Relaxed structures: GeNiSi

Biaxial strain was applied to GeNiSi in the (001) plane. Positive strain is tensile. The atoms and the rest of the lattice relaxed, so that the only stress is the imposed one.

GeNiSi (F-43m), -2% biaxial strain in the (001) plane, relaxed in PBEsol (VASP):
{"group": "I-4m2", "cell": {"a": 3.838, "c": 5.686}, "sites": [["Ge", "2c", 0, 0.5, 0.25], ["Ni", "2a", 0, 0, 0], ["Si", "2d", 0, 0.5, 0.75]]}

GeNiSi (F-43m), -1% biaxial strain in the (001) plane, relaxed in PBEsol (VASP):
{"group": "I-4m2", "cell": {"a": 3.877, "c": 5.614}, "sites": [["Ge", "2c", 0, 0.5, 0.25], ["Ni", "2a", 0, 0, 0], ["Si", "2d", 0, 0.5, 0.75]]}

GeNiSi (F-43m), +1% biaxial strain in the (001) plane, relaxed in PBEsol (VASP):
{"group": "I-4m2", "cell": {"a": 3.956, "c": 5.47}, "sites": [["Ge", "2c", 0, 0.5, 0.25], ["Ni", "2a", 0, 0, 0], ["Si", "2d", 0, 0.5, 0.75]]}

GeNiSi (F-43m), +2% biaxial strain in the (001) plane, relaxed in PBEsol (VASP):
{"group": "I-4m2", "cell": {"a": 3.995, "c": 5.402}, "sites": [["Ge", "2d", 0, 0.5, 0.75], ["Ni", "2a", 0, 0, 0], ["Si", "2c", 0, 0.5, 0.25]]}

GeNiSi (F-43m), +2% biaxial strain in the (001) plane, other dimensions held, relaxed in PBEsol (VASP):
{"group": "I-4m2", "cell": {"a": 3.995, "c": 5.539}, "sites": [["Ge", "2d", 0, 0.5, 0.75], ["Ni", "2a", 0, 0, 0], ["Si", "2c", 0, 0.5, 0.25]]}
